Relaxed structures: Ga3Al3P5As

In Ga3Al3P5As, every P atom was replaced by N or Sb. Each began in the structure of Ga3Al3P5As, and the atoms and the lattice relaxed within its symmetry.

Ga3Al3P5As (P3m1), relaxed in r2SCAN (our DFT code):
{"group": "P3m1", "cell": {"a": 3.878, "c": 19.165}, "sites": [["Al", "1a", 0, 0, 0.1689], ["Al", "1c", "2/3", "1/3", 0.0036], ["Al", "1c", "2/3", "1/3", 0.6641], ["As", "1a", 0, 0, 0.9575], ["Ga", "1a", 0, 0, 0.4993], ["Ga", "1a", 0, 0, 0.8295], ["Ga", "1c", "2/3", "1/3", 0.3345], ["P", "1a", 0, 0, 0.2931], ["P", "1a", 0, 0, 0.6232], ["P", "1c", "2/3", "1/3", 0.1277], ["P", "1c", "2/3", "1/3", 0.4582], ["P", "1c", "2/3", "1/3", 0.7884]]}

Ga3Al3P5As (P3m1), relaxed in LDA (GPAW):
{"group": "P3m1", "cell": {"a": 3.857, "c": 19.045}, "sites": [["Al", "1a", 0, 0, 0.1685], ["Al", "1c", "2/3", "1/3", 0.0038], ["Al", "1c", "2/3", "1/3", 0.6642], ["As", "1a", 0, 0, 0.9577], ["Ga", "1a", 0, 0, 0.4995], ["Ga", "1a", 0, 0, 0.8298], ["Ga", "1c", "2/3", "1/3", 0.3342], ["P", "1a", 0, 0, 0.2925], ["P", "1a", 0, 0, 0.6237], ["P", "1c", "2/3", "1/3", 0.1277], ["P", "1c", "2/3", "1/3", 0.4582], ["P", "1c", "2/3", "1/3", 0.7882]]}

Ga3Al3N5As (P3m1), relaxed in PBEsol (VASP):
{"group": "P3m1", "cell": {"a": 3.225, "c": 16.571}, "sites": [["Al", "1a", 0, 0, 0.1873], ["Al", "1c", "2/3", "1/3", 0.0391], ["Al", "1c", "2/3", "1/3", 0.6469], ["As", "1a", 0, 0, 0.9511], ["Ga", "1a", 0, 0, 0.4953], ["Ga", "1a", 0, 0, 0.7998], ["Ga", "1c", "2/3", "1/3", 0.3398], ["N", "1a", 0, 0, 0.3016], ["N", "1a", 0, 0, 0.6138], ["N", "1c", "2/3", "1/3", 0.1534], ["N", "1c", "2/3", "1/3", 0.4579], ["N", "1c", "2/3", "1/3", 0.7621]]}

Ga3Al3Sb5As (P3m1), relaxed in r2SCAN (our DFT code):
{"group": "P3m1", "cell": {"a": 4.28, "c": 21.201}, "sites": [["Al", "1a", 0, 0, 0.1627], ["Al", "1c", "2/3", "1/3", 0.6706], ["Al", "1c", "2/3", "1/3", 0.9919], ["As", "1a", 0, 0, 0.9582], ["Ga", "1a", 0, 0, 0.5012], ["Ga", "1a", 0, 0, 0.8412], ["Ga", "1c", "2/3", "1/3", 0.3327], ["Sb", "1a", 0, 0, 0.2892], ["Sb", "1a", 0, 0, 0.6267], ["Sb", "1c", "2/3", "1/3", 0.1184], ["Sb", "1c", "2/3", "1/3", 0.4581], ["Sb", "1c", "2/3", "1/3", 0.7971]]}

Ga3Al3Sb5As (P3m1), relaxed in PBEsol (VASP):
{"group": "P3m1", "cell": {"a": 4.274, "c": 21.139}, "sites": [["Al", "1a", 0, 0, 0.1625], ["Al", "1c", "2/3", "1/3", 0.671], ["Al", "1c", "2/3", "1/3", 0.9912], ["As", "1a", 0, 0, 0.9585], ["Ga", "1a", 0, 0, 0.5013], ["Ga", "1a", 0, 0, 0.8414], ["Ga", "1c", "2/3", "1/3", 0.3326], ["Sb", "1a", 0, 0, 0.2892], ["Sb", "1a", 0, 0, 0.6266], ["Sb", "1c", "2/3", "1/3", 0.118], ["Sb", "1c", "2/3", "1/3", 0.4581], ["Sb", "1c", "2/3", "1/3", 0.7976]]}

Ga3Al3Sb5As (P3m1), relaxed in LDA (GPAW):
{"group": "P3m1", "cell": {"a": 4.226, "c": 20.924}, "sites": [["Al", "1a", 0, 0, 0.163], ["Al", "1c", "2/3", "1/3", 0.6705], ["Al", "1c", "2/3", "1/3", 0.9919], ["As", "1a", 0, 0, 0.9585], ["Ga", "1a", 0, 0, 0.5011], ["Ga", "1a", 0, 0, 0.8408], ["Ga", "1c", "2/3", "1/3", 0.3328], ["Sb", "1a", 0, 0, 0.2895], ["Sb", "1a", 0, 0, 0.6264], ["Sb", "1c", "2/3", "1/3", 0.1184], ["Sb", "1c", "2/3", "1/3", 0.4581], ["Sb", "1c", "2/3", "1/3", 0.797]]}
